Crystal record: SnGeCS (R3m)

SnGeCS was derived from PbGeCO (R3m; itself made from InP by substitution) by replacing Pb by Sn, then replacing O by S.

Method
The geometry is from PBEsol (VASP, 520 eV cutoff) under symmetry constraints.

Computing times, on virtual CPUs of a shared server
Method | k-points | One run
PBEsol (VASP) | 13×13×13 | 2.9 min on 1 CPU
One run is the wall time to compute the 4-atom cell from scratch, at fixed geometry with those k-points, plus any analysis of its bands, orbitals and charges, which differs between methods.

A machine-learned potential finds that this structure, once disturbed, distorts and gains at least 193 meV per atom. The density of states is a broadened average over interpolated bands, and can be 20% or more from the value at the Fermi level itself. The formation energy's elemental references include diamond-cubic C and the S8 molecule. The Fermi velocity is from interpolated bands, which at times puts it 10 to 20% too low.

Structure
The crystal is trigonal (R3m). Its primitive cell in JSON:
{"lattice_angstrom": [[-4.0338, 0.0, 0.0], [2.0169, -3.4934, 0.0], [2.0169, 1.1645, 5.4132]], "species": ["C", "S", "Ge", "Sn"], "fractional": [[0.7467, 0.8734, 0.6201], [0.7181, 0.3591, 0.0772], [0.9954, 0.9977, 0.9931], [0.0397, 0.5199, 0.5596]]}

Properties
Property | PBEsol
Formation energy (eV/atom) | 0.616
Volume per atom (Å³) | 19.07
Density of states at E_F (states/eV per atom) | 0.29
Mean Fermi velocity (10⁵ m/s) | 7.1

It has no band gap in PBEsol. The machine-learned potential MACE-MPA-0 has no result, as it relaxes the crystal to another structure.

Stability
In PBEsol it is unstable against its elements.